Relaxed structures: Bi4Sb2Te9

Biaxial strain was applied to Bi4Sb2Te9 in the (001) plane. Positive strain is tensile. Indices refer to the conventional cell of the ordered crystal (C2/m). On the hexagonal axes of the simpler crystal in which Sb and Bi aren't told apart, (001) is of the type {0001}. The atoms and the rest of the lattice relaxed, so that the only stress is the imposed one.

Bi4Sb2Te9 (C2/m), +1.5% biaxial strain in the (001) plane, relaxed in PBE+D3(BJ) (VASP):
{"group": "C2/m", "cell": {"a": 22.939, "b": 4.411, "c": 11.137, "beta": 117.19}, "sites": [["Bi", "4i", 0.0655, 0, 0.799], ["Bi", "4i", 0.2336, 0.5, 0.8008], ["Sb", "4i", 0.0986, 0.5, 0.1981], ["Te", "2a", 0, 0, 0], ["Te", "4i", 0.0298, 0.5, 0.3723], ["Te", "4i", 0.1395, 0, 0.6272], ["Te", "4i", 0.1653, 0.5, 0.0008], ["Te", "4i", 0.1902, 0, 0.3674]]}

Bi4Sb2Te9 (C2/m), +3% biaxial strain in the (001) plane, relaxed in PBE+D3(BJ) (VASP):
{"group": "C2/m", "cell": {"a": 23.278, "b": 4.476, "c": 11.023, "beta": 117.96}, "sites": [["Bi", "4i", 0.0653, 0, 0.7985], ["Bi", "4i", 0.2336, 0.5, 0.8005], ["Sb", "4i", 0.0989, 0.5, 0.199], ["Te", "2a", 0, 0, 0], ["Te", "4i", 0.0299, 0.5, 0.3726], ["Te", "4i", 0.1396, 0, 0.6275], ["Te", "4i", 0.1652, 0.5, 0.0005], ["Te", "4i", 0.1905, 0, 0.3681]]}

Bi4Sb2Te9 (C2/m), +4.5% biaxial strain in the (001) plane, relaxed in PBE+D3(BJ) (VASP):
{"group": "C2/m", "cell": {"a": 23.206, "b": 4.541, "c": 10.911, "beta": 116.82}, "sites": [["Bi", "4i", 0.0651, 0, 0.3323], ["Bi", "4i", 0.2336, 0.5, 0.6672], ["Sb", "4i", 0.0991, 0.5, 0.9984], ["Te", "2a", 0, 0, 0], ["Te", "4i", 0.03, 0.5, 0.6872], ["Te", "4i", 0.1397, 0, 0.6516], ["Te", "4i", 0.1651, 0.5, 0.3301], ["Te", "4i", 0.1907, 0, 0.0127]]}

Bi4Sb2Te9 (C2/m), +4.5% biaxial strain in the (001) plane, other dimensions held, relaxed in PBE+D3(BJ) (VASP):
{"group": "C2/m", "cell": {"a": 23.617, "b": 4.541, "c": 11.353, "beta": 117.47}, "sites": [["Bi", "4i", 0.0665, 0, 0.8035], ["Bi", "4i", 0.2345, 0.5, 0.8044], ["Sb", "4i", 0.0974, 0.5, 0.1932], ["Te", "2a", 0, 0, 0], ["Te", "4i", 0.0278, 0.5, 0.3605], ["Te", "4i", 0.1419, 0, 0.6379], ["Te", "4i", 0.1656, 0.5, 0.9997], ["Te", "4i", 0.1869, 0, 0.3555]]}
